Computed properties of Au2CuIn (Pmmm)

This crystal was derived from Au2AgIn (Pmm2; itself made from Ag by substitution) by replacing Ag by Cu.

PBEsol: plane-wave DFT (Quantum ESPRESSO), gave the structure
PET-OMat-S: machine-learned potential, relaxed for itself
rev-vdW-DF2: plane-wave DFT (VASP), relaxed for itself

Computing times, on virtual CPUs of a shared server
Method | k-points | One run
PBEsol (Quantum ESPRESSO) | 11×8×7 | 2.7 min on 2 CPUs
rev-vdW-DF2 (VASP) | 11×8×7 | not given
revTPSS (VASP) | 11×8×7 | not given
PET-OMat-S | n/a | under 1 s on 1 CPU
One run is the wall time to compute the 4-atom cell from scratch, at fixed geometry with those k-points, plus any analysis of its bands, orbitals and charges, which differs between methods.

The cell's proportions changed by 43% as it relaxed. The relaxed crystal lies within 0.1 Å of the higher symmetry P4/mmm. In a test of crystals so near a higher symmetry, about one in twenty had stopped over 1 meV per atom short of its minimum. The density of states is a broadened average over interpolated bands, and can be 20% or more from the value at the Fermi level itself. The Fermi velocity is from interpolated bands, which at times puts it 10 to 20% too low.

{"space_group": "Pmmm (No. 47)", "abc_angstrom": [3.952, 4.062, 4.116], "angles": [90, 90, 90], "sites": [["Cu", "1c", 0, 0, 0.5], ["In", "1e", 0, 0.5, 0], ["Au", "1h", 0.5, 0.5, 0.5], ["Au", "1b", 0.5, 0, 0]]}

At 0 K, PBEsol in the program VASP finds no imaginary vibration at the zone centre.

Property | Method and value
Formation energy (eV/atom) | PBEsol gives −0.095, PET-OMat-S gives −0.088, rev-vdW-DF2 gives −0.073
Volume per atom (Å³) | PBEsol gives 16.52, PET-OMat-S gives 17.47, rev-vdW-DF2 gives 17.14
Bulk modulus (GPa) | PET-OMat-S gives 104
Density of states at E_F (states/eV per atom) | PBEsol gives 0.29, rev-vdW-DF2 gives 0.30
Highest phonon at Γ (cm⁻¹) | PET-OMat-S gives 147
Mean Fermi velocity (10⁵ m/s) | PBEsol gives 11.2, rev-vdW-DF2 gives 11.3

It has no band gap in PBEsol. Local-orbital PBE in the program SIESTA has no result, as it relaxes the crystal to another structure.